Relaxed structures: HfTaSe4

One point defect at a time was put into HfTaSe4: Hf vacancy; Ta vacancy; Hf-on-Ta antisite. The perfect cell has 24 atoms. Its lattice was held, and the atoms relaxed.

HfTaSe4 (P-3m1), relaxed in optB88-vdW (CP2K):
{"group": "P-3m1", "cell": {"a": 3.646, "c": 12.541}, "sites": [["Hf", "1b", 0, 0, 0.5], ["Se", "2d", "1/3", "2/3", 0.1271], ["Se", "2d", "1/3", "2/3", 0.6293], ["Ta", "1a", 0, 0, 0]]}

A neutral Hf vacancy in HfTaSe4 (P-3m1), 24-atom cell, relaxed in r2SCAN+D3(BJ) (VASP):
{"group": "P-3m1", "cell": {"a": 7.24, "c": 12.434}, "sites": [["Hf", "3f", 0, 0.5, 0.5], ["Se", "2d", "1/3", "2/3", 0.3693], ["Se", "2d", "1/3", "2/3", 0.8726], ["Se", "6i", 0.1665, 0.333, 0.1272], ["Se", "6i", 0.168, 0.3359, 0.6278], ["Ta", "1a", 0, 0, 0], ["Ta", "3e", 0, 0.5, 0]]}

A neutral Hf vacancy in HfTaSe4 (P-3m1), 24-atom cell, relaxed in rev-vdW-DF2 (VASP):
{"group": "P-3m1", "cell": {"a": 7.212, "c": 12.374}, "sites": [["Hf", "3f", 0, 0.5, 0.5], ["Se", "2d", "1/3", "2/3", 0.3664], ["Se", "2d", "1/3", "2/3", 0.8692], ["Se", "6i", 0.1657, 0.3313, 0.6298], ["Se", "6i", 0.1665, 0.333, 0.1303], ["Ta", "1a", 0, 0, 0], ["Ta", "3e", 0, 0.5, 0]]}

A neutral Hf vacancy in HfTaSe4 (P-3m1), 24-atom cell, relaxed in optB88-vdW (CP2K):
{"group": "P-3m1", "cell": {"a": 7.293, "c": 12.541}, "sites": [["Hf", "3f", 0, 0.5, 0.5], ["Se", "2d", "1/3", "2/3", 0.3694], ["Se", "2d", "1/3", "2/3", 0.8721], ["Se", "6i", 0.1665, 0.3331, 0.1275], ["Se", "6i", 0.1669, 0.3337, 0.6272], ["Ta", "1a", 0, 0, 0], ["Ta", "3e", 0, 0.5, 0]]}

A neutral Ta vacancy in HfTaSe4 (P-3m1), 24-atom cell, relaxed in r2SCAN+D3(BJ) (VASP):
{"group": "P-3m1", "cell": {"a": 7.24, "c": 12.434}, "sites": [["Hf", "1b", 0, 0, 0.5], ["Hf", "3f", 0, 0.5, 0.5], ["Se", "2d", "1/3", "2/3", 0.3707], ["Se", "2d", "1/3", "2/3", 0.8723], ["Se", "6i", 0.1665, 0.3329, 0.6295], ["Se", "6i", 0.1698, 0.3396, 0.1187], ["Ta", "3e", 0, 0.5, 0]]}

A neutral Ta vacancy in HfTaSe4 (P-3m1), 24-atom cell, relaxed in rev-vdW-DF2 (VASP):
{"group": "P-3m1", "cell": {"a": 7.212, "c": 12.374}, "sites": [["Hf", "1b", 0, 0, 0.5], ["Hf", "3f", 0, 0.5, 0.5], ["Se", "2d", "1/3", "2/3", 0.3671], ["Se", "2d", "1/3", "2/3", 0.8697], ["Se", "6i", 0.1665, 0.3329, 0.6328], ["Se", "6i", 0.1681, 0.3362, 0.1216], ["Ta", "3e", 0, 0.5, 0]]}

A neutral Ta vacancy in HfTaSe4 (P-3m1), 24-atom cell, relaxed in optB88-vdW (CP2K):
{"group": "P-3m1", "cell": {"a": 7.293, "c": 12.541}, "sites": [["Hf", "1b", 0, 0, 0.5], ["Hf", "3f", 0, 0.5, 0.5], ["Se", "2d", "1/3", "2/3", 0.3704], ["Se", "2d", "1/3", "2/3", 0.872], ["Se", "6i", 0.1665, 0.3329, 0.6295], ["Se", "6i", 0.1695, 0.339, 0.1194], ["Ta", "3e", 0, 0.5, 0]]}

A neutral Hf-on-Ta antisite in HfTaSe4 (P-3m1), 24-atom cell, relaxed in r2SCAN+D3(BJ) (VASP):
{"group": "P-3m1", "cell": {"a": 7.24, "c": 12.434}, "sites": [["Hf", "1a", 0, 0, 0], ["Hf", "1b", 0, 0, 0.5], ["Hf", "3f", 0, 0.5, 0.5], ["Se", "2d", "1/3", "2/3", 0.3709], ["Se", "2d", "1/3", "2/3", 0.873], ["Se", "6i", 0.1667, 0.3334, 0.6292], ["Se", "6i", 0.1695, 0.339, 0.1277], ["Ta", "3e", 0, 0.5, 0]]}

A neutral Hf-on-Ta antisite in HfTaSe4 (P-3m1), 24-atom cell, relaxed in rev-vdW-DF2 (VASP):
{"group": "P-3m1", "cell": {"a": 7.212, "c": 12.374}, "sites": [["Hf", "1a", 0, 0, 0], ["Hf", "1b", 0, 0, 0.5], ["Hf", "3f", 0, 0.5, 0.5], ["Se", "2d", "1/3", "2/3", 0.3677], ["Se", "2d", "1/3", "2/3", 0.8701], ["Se", "6i", 0.1667, 0.3334, 0.6325], ["Se", "6i", 0.1696, 0.3393, 0.1308], ["Ta", "3e", 0, 0.5, 0]]}

A neutral Hf-on-Ta antisite in HfTaSe4 (P-3m1), 24-atom cell, relaxed in optB88-vdW (CP2K):
{"group": "P-3m1", "cell": {"a": 7.293, "c": 12.541}, "sites": [["Hf", "1a", 0, 0, 0], ["Hf", "1b", 0, 0, 0.5], ["Hf", "3f", 0, 0.5, 0.5], ["Se", "2d", "1/3", "2/3", 0.3708], ["Se", "2d", "1/3", "2/3", 0.8728], ["Se", "6i", 0.1667, 0.3333, 0.6293], ["Se", "6i", 0.1695, 0.339, 0.1281], ["Ta", "3e", 0, 0.5, 0]]}
